PtCuGaAl (F-43m)

PtCuGaAl was modelled from NiCuGaAl (F-43m) by replacing Ni by Pt.

We optimised the atoms and lattice with plane-wave r2SCAN in our DFT code, keeping the symmetry. For comparison we relaxed it with the hybrid HSE06 (our DFT code), PBEsol (our DFT code) and the hybrid HSEsol+SOC (our DFT code).

Computing times, on virtual CPUs of a shared AMD EPYC server
Method | k-points | One run
r2SCAN (our DFT code) | 11×11×11 | 26 s on 1 CPU
r2SCAN (VASP) | 11×11×11 | not given
PBEsol (our DFT code) | 11×11×11 | 16 s on 1 CPU
SCAN (GPAW) | 11×11×11 | not given
HSE06 (our DFT code) | 9×9×9 | 26 s on 4 CPUs
HSEsol+SOC (our DFT code) | 9×9×9 | 77 s on 12 CPUs
RPA@r2SCAN (VASP) | n/a | not given
One run is the wall time to compute the 4-atom cell from scratch, at fixed geometry with those k-points, plus any analysis of its bands, orbitals and charges, which differs between methods. The RPA's time for a cell covers about twenty starts of its program, on the primitive cell and several k-meshes, which count as one run.

A machine-learned potential finds that this structure, once disturbed, distorts and gains at least 26 meV per atom. The Fermi velocity is from interpolated bands, which at times puts it 10 to 20% too low. HSE06 tends to make a metal's bands too wide and its moments too large, so a GGA is often nearer to measurement. HSEsol+SOC tends to make a metal's bands too wide and its moments too large, so a GGA is often nearer to measurement. HSEsol is HSE06's screened hybrid on PBEsol in place of PBE. The density of states is a broadened average over interpolated bands, and can be 20% or more from the value at the Fermi level itself.

The crystal is cubic, F-43m (No. 216), with a = 6.050 Å. Its sites are Al 4d (1/4, 1/4, 3/4); Pt 4a (0, 0, 0); Cu 4b (0, 0, 1/2); Ga 4c (1/4, 1/4, 1/4).

At 0 K, PBEsol finds almost no stiffness against one strain, though HSEsol+SOC finds no imaginary vibration at the zone centre. The RPA's numerical error is about 5 meV per atom in a crystal with a clear gap and 15 in one without, or at times three times that, so it doesn't resolve smaller differences. In RPA@r2SCAN (VASP), at the r2SCAN geometry, this crystal's formation energy from the elements is −0.496 eV/atom.

Property | r2SCAN | HSE06 | PBEsol | HSEsol+SOC
Formation energy (eV/atom) | −0.490 | −0.592 | −0.475 | n/a
Volume per atom (Å³) | 13.84 | 13.98 | 13.77 | 13.60
Density of states at E_F (states/eV per atom) | 0.21 | 0.19 | 0.24 | 0.18
Highest phonon at Γ (cm⁻¹) | n/a | 255 | 260 | 267
Mean Fermi velocity (10⁵ m/s) | 12.0 | 13.6 | 10.7 | 12.9

It has no band gap in r2SCAN. It has none in HSE06 or HSEsol+SOC either.